Crystal record: AgAlPbS4 (C2)

AgAlPbS4 was modelled from AgAlGeS4 (I-4) by rearranging the Al and Ag atoms into a pattern of space group C2, then replacing Ge by Pb.

We optimised the atoms and lattice with plane-wave HSE06 in VASP, keeping the symmetry. For comparison we relaxed it with r2SCAN (VASP) and the machine-learned potential PET-OMAD-S.

Computing times, on virtual CPUs of a shared Intel Xeon server
Method | k-points | One run
HSE06 (VASP) | 2×2×1 | 3.8 min on 12 CPUs
r2SCAN (VASP) | 3×3×2 | 6.4 min on 4 CPUs
rSCAN (VASP) | 3×3×2 | 5.5 min on 2 CPUs
LMBJ (VASP) | 3×3×2 | 11 min on 2 CPUs
HSEsol (VASP) | 2×2×1 | 2.1 min on 12 CPUs
PET-OMAD-S | n/a | under 1 s on 1 CPU
One run is the wall time to compute the 21-atom cell from scratch, at fixed geometry with those k-points, plus any analysis of its bands, orbitals and charges, which differs between methods. Semilocal runs correct the energies, forces and stresses of HSE06 (VASP) for a coarse k-mesh, and a single run's time leaves them out.

Spin-orbit coupling is left out of the properties listed below, though the crystal holds Pb. The formation energy's elemental references include the S8 molecule. The HSE06 k-mesh is coarse, which can put its gap about 0.1 eV off.

data_AgAlPbS4
_symmetry_space_group_name_H-M 'C2'
_symmetry_Int_Tables_number 5
_cell_length_a 7.945
_cell_length_b 11.116
_cell_length_c 12.466
_cell_angle_alpha 90
_cell_angle_beta 108.42
_cell_angle_gamma 90
loop_
_atom_site_label
_atom_site_fract_x
_atom_site_fract_y
_atom_site_fract_z
Al1 0.169 0.6637 0.324
Ag1 0 0.1699 0
S1 0.4367 0.0466 0.3255
S2 0.0949 0.0472 0.6618
S3 0.2712 0.0416 0.0078
S4 0.2792 0.2966 0.5331
S5 0.0482 0.2911 0.1758
S6 0.0675 0.7781 0.1583
Pb1 0 0.4187 0.5
Pb2 0.2912 0.4141 0.1667
Ag2 0.1895 0.1738 0.3516
Al2 0 0.656 0

Band gap (eV): HSE06 gives 1.08, r2SCAN gives 0.17
Formation energy (eV/atom): HSE06 gives −0.452, r2SCAN gives −0.518, PET-OMAD-S gives −0.397
Volume per atom (Å³): HSE06 gives 24.87, r2SCAN gives 24.56, PET-OMAD-S gives 23.35
Bulk modulus (GPa): PET-OMAD-S gives 26

In HSE06 the valence edge is mainly S p and Ag d; the conduction edge is mainly S p and Pb s.

At 0 K, PET-OMAD-S finds no imaginary vibration at the zone centre.